Crystal record: NbTaSi2 (Pmm2)

NbTaSi2 was derived from TiTaSi2 (Pmm2; itself made from TiSi by substitution) by replacing Ti by Nb.

The geometry is from PBEsol (VASP, 500 eV cutoff) under symmetry constraints.

Computing times, on virtual CPUs of a shared server
Method | k-points | One run
PBEsol (VASP) | 11×10×9 | 1.8 min on 1 CPU
SCAN (VASP) | 11×10×9 | 6.7 min on 1 CPU
One run is the wall time to compute the 4-atom cell from scratch, at fixed geometry with those k-points, plus any analysis of its bands, orbitals and charges, which differs between methods.

The density of states is a broadened average over interpolated bands, and can be 20% or more from the value at the Fermi level itself. The Fermi velocity is from interpolated bands, which at times puts it 10 to 20% too low.

Method | Formation energy (eV/atom) | Volume per atom (Å³) | Density of states at E_F (states/eV per atom) | Mean Fermi velocity (10⁵ m/s)
PBEsol | −0.387 | 15.63 | 0.38 | 6.4

It has no band gap in PBEsol, and the states at the Fermi level are mainly Nb d and Ta d. The machine-learned potential MACE-MPA-0 has no result, as it relaxes the crystal to another structure.

data_NbTaSi2
_symmetry_space_group_name_H-M 'Pmm2'
_symmetry_Int_Tables_number 25
_cell_length_a 3.234
_cell_length_b 3.983
_cell_length_c 4.855
_cell_angle_alpha 90
_cell_angle_beta 90
_cell_angle_gamma 90
loop_
_atom_site_label
_atom_site_fract_x
_atom_site_fract_y
_atom_site_fract_z
Si1 0 0.5 0.6176
Si2 0.5 0.5 0.1174
Nb1 0.5 0 0.484
Ta1 0 0 0.9841